Computed properties of Zr2MoN (P63/mmc)

Zr2MoN was modelled from Zr2InN (P63/mmc) by replacing In by Mo.

Method
r2SCAN: meta-GGA DFT (our DFT code), gave the structure
PBEsol: plane-wave DFT (our DFT code), relaxed for itself
PET-MAD-S 1.6: machine-learned potential, relaxed for itself
TPSS: meta-GGA DFT (VASP), at the r2SCAN geometry

Computing times, on virtual CPUs of a shared Intel Xeon (Granite Rapids) server
Method | k-points | One run
r2SCAN (our DFT code) | 14×14×3 | 71 s on 1 CPU
r2SCAN (VASP) | 14×14×3 | not given
PBEsol (our DFT code) | 14×14×3 | 39 s on 1 CPU
TPSS (VASP) | 14×14×3 | not given
PET-MAD-S 1.6 | n/a | under 1 s on 1 CPU
One run is the wall time to compute the 8-atom cell from scratch, at fixed geometry with those k-points, plus any analysis of its bands, orbitals and charges, which differs between methods.

A machine-learned potential finds that this structure, once disturbed, distorts and gains at least 50 meV per atom. The density of states is a broadened average over interpolated bands, and can be 20% or more from the value at the Fermi level itself.

Structure
The crystal is hexagonal (P63/mmc). Its primitive cell in extended XYZ format, in Å:
8
Lattice="3.175 0 0 -1.5875 2.7497 0 0 0 14.6284" pbc="T T T"
N 0 0 0
N 0 0 7.314
Zr 1.588 0.917 13.27
Zr 0 1.833 1.358
Zr 0 1.833 5.956
Zr 1.588 0.917 8.672
Mo 1.588 0.917 3.657
Mo 0 1.833 10.971

Properties
Formation energy (eV/atom): r2SCAN gives −0.737, PBEsol gives −0.737, PET-MAD-S 1.6 gives −0.756
Volume per atom (Å³): r2SCAN gives 15.96, PBEsol gives 15.55, PET-MAD-S 1.6 gives 16.07
Density of states at E_F (states/eV per atom): r2SCAN gives 0.96, PBEsol gives 1.01, TPSS gives 1.05
Highest phonon at Γ (cm⁻¹): PBEsol gives 509, PET-MAD-S 1.6 gives 470

It has no band gap in r2SCAN, and the states at the Fermi level are mainly Mo d and Zr d.

Stability
At 0 K, PBEsol finds it unstable, with imaginary vibration at the zone centre (down to 38i cm⁻¹).